Relaxed structures: NbW2

In NbW2, one Nb atom in 8 was replaced by Na or Y. All runs used one cell of 24 atoms, in which the atoms and the lattice relaxed.

Na substituting for Nb in NbW2 (Fd-3m), 1 in 8, relaxed in r2SCAN (VASP):
{"group": "P-43m", "cell": {"a": 7.494}, "sites": [["Na", "1b", 0.5, 0.5, 0.5], ["Nb", "3d", 0, 0, 0.5], ["Nb", "4e", 0.2528, 0.2528, 0.7472], ["W", "4e", 0.1247, 0.1247, 0.1247], ["W", "12i", 0.1247, 0.3749, 0.3749]]}

Na substituting for Nb in NbW2 (Fd-3m), 1 in 8, relaxed in PBEsol (VASP):
{"group": "P-43m", "cell": {"a": 7.45}, "sites": [["Na", "1b", 0.5, 0.5, 0.5], ["Nb", "3d", 0, 0, 0.5], ["Nb", "4e", 0.2522, 0.2522, 0.7478], ["W", "4e", 0.1247, 0.1247, 0.1247], ["W", "12i", 0.1243, 0.3748, 0.3748]]}

Y substituting for Nb in NbW2 (Fd-3m), 1 in 8, relaxed in r2SCAN (VASP):
{"group": "P-43m", "cell": {"a": 7.525}, "sites": [["Nb", "3d", 0, 0, 0.5], ["Nb", "4e", 0.2495, 0.2495, 0.7505], ["W", "4e", 0.124, 0.124, 0.124], ["W", "12i", 0.1222, 0.3732, 0.3732], ["Y", "1b", 0.5, 0.5, 0.5]]}

Y substituting for Nb in NbW2 (Fd-3m), 1 in 8, relaxed in PBEsol (VASP):
{"group": "P-43m", "cell": {"a": 7.478}, "sites": [["Nb", "3d", 0, 0, 0.5], ["Nb", "4e", 0.249, 0.249, 0.751], ["W", "4e", 0.1241, 0.1241, 0.1241], ["W", "12i", 0.1221, 0.3733, 0.3733], ["Y", "1b", 0.5, 0.5, 0.5]]}
